Relaxed structures: ScInN2

The Sc and In atoms of ScInN2 were arranged in different patterns on the sites that they share. All patterns used one cell of 16 atoms with 8 of these sites, and the atoms and the lattice relaxed.

ScInN2 (C2), relaxed in PBE (VASP):
{"group": "C2", "cell": {"a": 11.344, "b": 6.53, "c": 5.646, "beta": 109.56}, "sites": [["In", "2a", 0, 0.3735, 0], ["In", "2b", 0, 0.6278, 0.5], ["In", "4c", 0.2497, 0.6253, 0.9951], ["N", "4c", 0.1233, 0.8807, 0.7484], ["N", "4c", 0.1247, 0.3723, 0.7447], ["N", "4c", 0.1247, 0.116, 0.2645], ["N", "4c", 0.1275, 0.6304, 0.2548], ["Sc", "2a", 0, 0.8734, 0], ["Sc", "2b", 0, 0.124, 0.5], ["Sc", "4c", 0.2493, 0.8759, 0.4999]]}
